Relaxed structures: BiS2

Biaxial strain was applied to BiS2 in the (001) plane. Positive strain is tensile. The atoms and the rest of the lattice relaxed, so that the only stress is the imposed one.

BiS2 (C2/m), relaxed in PBE+D3(BJ) (VASP):
{"group": "C2/m", "cell": {"a": 15.803, "b": 3.997, "c": 11.197, "beta": 128.03}, "sites": [["Bi", "4i", 0.0998, 0.5, 0.8717], ["Bi", "4i", 0.2081, 0.5, 0.6147], ["S", "4i", 0.0364, 0, 0.4481], ["S", "4i", 0.076, 0, 0.0306], ["S", "4i", 0.1529, 0.5, 0.3365], ["S", "4i", 0.2153, 0, 0.848]]}

BiS2 (C2/m), relaxed in PBE+D3 (CP2K):
{"group": "C2/m", "cell": {"a": 15.895, "b": 4.073, "c": 11.521, "beta": 127.79}, "sites": [["Bi", "4i", 0.1034, 0.5, 0.8848], ["Bi", "4i", 0.204, 0.5, 0.6074], ["S", "4i", 0.0367, 0, 0.4495], ["S", "4i", 0.0779, 0, 0.0361], ["S", "4i", 0.1547, 0.5, 0.3396], ["S", "4i", 0.2107, 0, 0.8467]]}

BiS2 (C2/m), -2% biaxial strain in the (001) plane, relaxed in PBE+D3(BJ) (VASP):
{"group": "C2/m", "cell": {"a": 15.484, "b": 3.917, "c": 11.218, "beta": 126.96}, "sites": [["Bi", "4i", 0.0992, 0.5, 0.8728], ["Bi", "4i", 0.2056, 0.5, 0.6134], ["S", "4i", 0.0355, 0, 0.4457], ["S", "4i", 0.078, 0, 0.0344], ["S", "4i", 0.1525, 0.5, 0.3384], ["S", "4i", 0.217, 0, 0.8486]]}

BiS2 (C2/m), -2% biaxial strain in the (001) plane, relaxed in PBE+D3 (CP2K):
{"group": "C2/m", "cell": {"a": 15.575, "b": 3.991, "c": 11.548, "beta": 126.79}, "sites": [["Bi", "4i", 0.1028, 0.5, 0.8856], ["Bi", "4i", 0.2022, 0.5, 0.6068], ["S", "4i", 0.036, 0, 0.4475], ["S", "4i", 0.0798, 0, 0.0396], ["S", "4i", 0.1539, 0.5, 0.3413], ["S", "4i", 0.2124, 0, 0.8473]]}

BiS2 (C2/m), -1% biaxial strain in the (001) plane, relaxed in PBE+D3(BJ) (VASP):
{"group": "C2/m", "cell": {"a": 15.644, "b": 3.957, "c": 11.206, "beta": 127.53}, "sites": [["Bi", "4i", 0.0994, 0.5, 0.872], ["Bi", "4i", 0.207, 0.5, 0.6143], ["S", "4i", 0.036, 0, 0.4471], ["S", "4i", 0.077, 0, 0.0323], ["S", "4i", 0.1525, 0.5, 0.3374], ["S", "4i", 0.2161, 0, 0.8483]]}

BiS2 (C2/m), -1% biaxial strain in the (001) plane, relaxed in PBE+D3 (CP2K):
{"group": "C2/m", "cell": {"a": 15.736, "b": 4.032, "c": 11.529, "beta": 127.3}, "sites": [["Bi", "4i", 0.103, 0.5, 0.8849], ["Bi", "4i", 0.2032, 0.5, 0.6073], ["S", "4i", 0.0364, 0, 0.4485], ["S", "4i", 0.0788, 0, 0.0377], ["S", "4i", 0.1543, 0.5, 0.3404], ["S", "4i", 0.2116, 0, 0.847]]}

BiS2 (C2/m), +1% biaxial strain in the (001) plane, relaxed in PBE+D3(BJ) (VASP):
{"group": "C2/m", "cell": {"a": 15.957, "b": 4.037, "c": 11.191, "beta": 128.51}, "sites": [["Bi", "4i", 0.1001, 0.5, 0.8713], ["Bi", "4i", 0.2092, 0.5, 0.6154], ["S", "4i", 0.0367, 0, 0.4492], ["S", "4i", 0.075, 0, 0.0289], ["S", "4i", 0.1533, 0.5, 0.3358], ["S", "4i", 0.2143, 0, 0.8478]]}

BiS2 (C2/m), +1% biaxial strain in the (001) plane, relaxed in PBE+D3 (CP2K):
{"group": "C2/m", "cell": {"a": 16.051, "b": 4.113, "c": 11.519, "beta": 128.22}, "sites": [["Bi", "4i", 0.1039, 0.5, 0.8849], ["Bi", "4i", 0.2046, 0.5, 0.6073], ["S", "4i", 0.0369, 0, 0.4503], ["S", "4i", 0.0771, 0, 0.0347], ["S", "4i", 0.1554, 0.5, 0.339], ["S", "4i", 0.2097, 0, 0.8465]]}

BiS2 (C2/m), +2% biaxial strain in the (001) plane, relaxed in PBE+D3(BJ) (VASP):
{"group": "C2/m", "cell": {"a": 16.115, "b": 4.077, "c": 11.193, "beta": 128.97}, "sites": [["Bi", "4i", 0.1006, 0.5, 0.8714], ["Bi", "4i", 0.2101, 0.5, 0.6156], ["S", "4i", 0.0369, 0, 0.45], ["S", "4i", 0.0741, 0, 0.0275], ["S", "4i", 0.1539, 0.5, 0.3352], ["S", "4i", 0.2133, 0, 0.8474]]}

BiS2 (C2/m), +2% biaxial strain in the (001) plane, relaxed in PBE+D3 (CP2K):
{"group": "C2/m", "cell": {"a": 16.21, "b": 4.154, "c": 11.524, "beta": 128.66}, "sites": [["Bi", "4i", 0.1044, 0.5, 0.8852], ["Bi", "4i", 0.2051, 0.5, 0.6071], ["S", "4i", 0.037, 0, 0.4511], ["S", "4i", 0.0763, 0, 0.0334], ["S", "4i", 0.1561, 0.5, 0.3384], ["S", "4i", 0.2087, 0, 0.8464]]}

BiS2 (C2/m), +2% biaxial strain in the (001) plane, other dimensions held, relaxed in PBE+D3(BJ) (VASP):
{"group": "C2/m", "cell": {"a": 16.118, "b": 4.077, "c": 11.285, "beta": 128.6}, "sites": [["Bi", "4i", 0.1025, 0.5, 0.8762], ["Bi", "4i", 0.2078, 0.5, 0.6115], ["S", "4i", 0.0365, 0, 0.4497], ["S", "4i", 0.0748, 0, 0.0297], ["S", "4i", 0.1547, 0.5, 0.3367], ["S", "4i", 0.2128, 0, 0.8475]]}

BiS2 (C2/m), +2% biaxial strain in the (001) plane, other dimensions held, relaxed in PBE+D3 (CP2K):
{"group": "C2/m", "cell": {"a": 16.213, "b": 4.154, "c": 11.61, "beta": 128.34}, "sites": [["Bi", "4i", 0.1059, 0.5, 0.8889], ["Bi", "4i", 0.2036, 0.5, 0.6042], ["S", "4i", 0.0368, 0, 0.4511], ["S", "4i", 0.0767, 0, 0.0353], ["S", "4i", 0.1567, 0.5, 0.3398], ["S", "4i", 0.2082, 0, 0.8467]]}
